Relaxed structures: Ta2W3Mo2

One point defect at a time was put into Ta2W3Mo2: Ta-on-W antisite (14-fold site); Mo-on-W antisite (8-fold site). The perfect cell has 28 atoms. Its lattice was held, and the atoms relaxed.

Ta2W3Mo2 (C2/m), relaxed in r2SCAN+SOC:
{"group": "C2/m", "cell": {"a": 4.549, "b": 3.184, "c": 15.947, "beta": 98.2}, "sites": [["Mo", "4i", 0.2152, 0, 0.4305], ["Ta", "4i", 0.0727, 0, 0.1455], ["W", "2b", 0, 0.5, 0], ["W", "4i", 0.1458, 0.5, 0.2913]]}

A neutral Ta-on-W antisite (14-fold site) in Ta2W3Mo2 (C2/m), 28-atom cell, relaxed in r2SCAN:
28
Lattice="3.1838 -4.5473 0 3.1838 4.5473 0 0 2.2736 15.7905" pbc="T T T"
W 3.184 -2.274 0.008
W 1.592 0 0.01
W 4.776 0 0.01
W 3.184 2.274 0.013
Ta 3.184 0 2.301
Ta 1.593 2.274 2.299
Ta 4.775 2.274 2.299
Ta 3.184 4.548 2.303
W 3.184 -2.271 4.602
W 1.592 0.001 4.598
W 4.776 0.001 4.598
W 3.184 2.273 4.602
Mo 3.184 0 6.797
Mo 1.592 2.273 6.788
Mo 4.776 2.273 6.788
Mo 3.184 4.547 6.789
Mo 3.184 -2.275 8.984
Mo 1.601 0 8.963
Mo 4.766 0 8.963
Mo 3.184 2.275 8.984
W 3.184 -0.002 11.192
W 1.592 2.272 11.185
W 4.776 2.272 11.185
Ta 3.184 4.545 11.179
Ta 3.184 -2.277 13.5
Ta 1.603 0.001 13.523
Ta 4.764 0.001 13.523
Ta 3.184 2.278 13.501

A neutral Ta-on-W antisite (14-fold site) in Ta2W3Mo2 (C2/m), 28-atom cell, relaxed in PBEsol:
28
Lattice="3.1684 -4.5167 0 3.1684 4.5167 0 0 2.2583 15.705" pbc="T T T"
W 3.168 -2.258 0.008
W 1.584 0 0.01
W 4.753 0 0.01
W 3.168 2.259 0.012
Ta 3.168 0 2.291
Ta 1.585 2.258 2.288
Ta 4.752 2.258 2.288
Ta 3.168 4.517 2.292
W 3.168 -2.256 4.579
W 1.584 0.001 4.575
W 4.753 0.001 4.575
W 3.168 2.258 4.578
Mo 3.168 0 6.763
Mo 1.584 2.258 6.755
Mo 4.753 2.258 6.755
Mo 3.168 4.516 6.756
Mo 3.168 -2.258 8.932
Mo 1.593 0 8.914
Mo 4.744 0 8.914
Mo 3.168 2.258 8.932
W 3.168 -0.001 11.129
W 1.584 2.257 11.124
W 4.753 2.257 11.124
Ta 3.168 4.515 11.117
Ta 3.168 -2.26 13.425
Ta 1.594 0.001 13.445
Ta 4.743 0.001 13.445
Ta 3.168 2.261 13.426

A neutral Ta-on-W antisite (14-fold site) in Ta2W3Mo2 (C2/m), 28-atom cell, relaxed in r2SCAN+SOC:
28
Lattice="3.1844 -4.5491 0 3.1844 4.5491 0 0 2.2746 15.7838" pbc="T T T"
W 3.184 -2.275 0.008
W 1.592 0 0.009
W 4.777 0 0.009
W 3.184 2.275 0.012
Ta 3.184 0 2.3
Ta 1.593 2.274 2.298
Ta 4.776 2.274 2.298
Ta 3.184 4.55 2.302
W 3.184 -2.272 4.599
W 1.592 0.001 4.595
W 4.777 0.001 4.595
W 3.184 2.274 4.598
Mo 3.184 0 6.794
Mo 1.592 2.274 6.785
Mo 4.777 2.274 6.785
Mo 3.184 4.548 6.786
Mo 3.184 -2.275 8.981
Mo 1.601 0 8.961
Mo 4.767 0 8.961
Mo 3.184 2.275 8.981
W 3.184 -0.001 11.188
W 1.592 2.273 11.182
W 4.777 2.273 11.182
Ta 3.184 4.548 11.175
Ta 3.184 -2.278 13.494
Ta 1.604 0.001 13.517
Ta 4.765 0.001 13.517
Ta 3.184 2.279 13.495

A neutral Mo-on-W antisite (8-fold site) in Ta2W3Mo2 (C2/m), 28-atom cell, relaxed in r2SCAN:
{"group": "C2/m", "cell": {"a": 9.095, "b": 6.368, "c": 15.953, "beta": 98.19}, "sites": [["Mo", "2a", 0, 0, 0], ["Mo", "4i", 0.1423, 0, 0.5695], ["Mo", "4i", 0.1424, 0.5, 0.5694], ["Mo", "8j", 0.1077, 0.25, 0.4305], ["Ta", "4i", 0.213, 0.5, 0.8545], ["Ta", "4i", 0.2141, 0, 0.8545], ["Ta", "8j", 0.0363, 0.2494, 0.1451], ["W", "2b", 0, 0.5, 0], ["W", "4e", 0.25, 0.25, 0], ["W", "4i", 0.0727, 0.5, 0.2913], ["W", "4i", 0.0728, 0, 0.2912], ["W", "8j", 0.1772, 0.25, 0.7087]]}

A neutral Mo-on-W antisite (8-fold site) in Ta2W3Mo2 (C2/m), 28-atom cell, relaxed in PBEsol:
{"group": "C2/m", "cell": {"a": 9.033, "b": 6.337, "c": 15.867, "beta": 98.18}, "sites": [["Mo", "2a", 0, 0, 0], ["Mo", "4i", 0.1422, 0, 0.5694], ["Mo", "4i", 0.1423, 0.5, 0.5693], ["Mo", "8j", 0.1077, 0.25, 0.4306], ["Ta", "4i", 0.213, 0.5, 0.8544], ["Ta", "4i", 0.214, 0, 0.8543], ["Ta", "8j", 0.0364, 0.2494, 0.1452], ["W", "2b", 0, 0.5, 0], ["W", "4e", 0.25, 0.25, 0], ["W", "4i", 0.0728, 0.5, 0.2914], ["W", "4i", 0.0728, 0, 0.2913], ["W", "8j", 0.1772, 0.25, 0.7086]]}

A neutral Mo-on-W antisite (8-fold site) in Ta2W3Mo2 (C2/m), 28-atom cell, relaxed in r2SCAN+SOC:
{"group": "C2/m", "cell": {"a": 9.098, "b": 6.369, "c": 15.947, "beta": 98.2}, "sites": [["Mo", "2a", 0, 0, 0], ["Mo", "4i", 0.1423, 0, 0.5695], ["Mo", "4i", 0.1424, 0.5, 0.5695], ["Mo", "8j", 0.1076, 0.25, 0.4305], ["Ta", "4i", 0.2129, 0.5, 0.8545], ["Ta", "4i", 0.2142, 0, 0.8544], ["Ta", "8j", 0.0363, 0.2493, 0.145], ["W", "2b", 0, 0.5, 0], ["W", "4e", 0.25, 0.25, 0], ["W", "4i", 0.0727, 0.5, 0.2912], ["W", "4i", 0.0727, 0, 0.2911], ["W", "8j", 0.1773, 0.25, 0.7088]]}
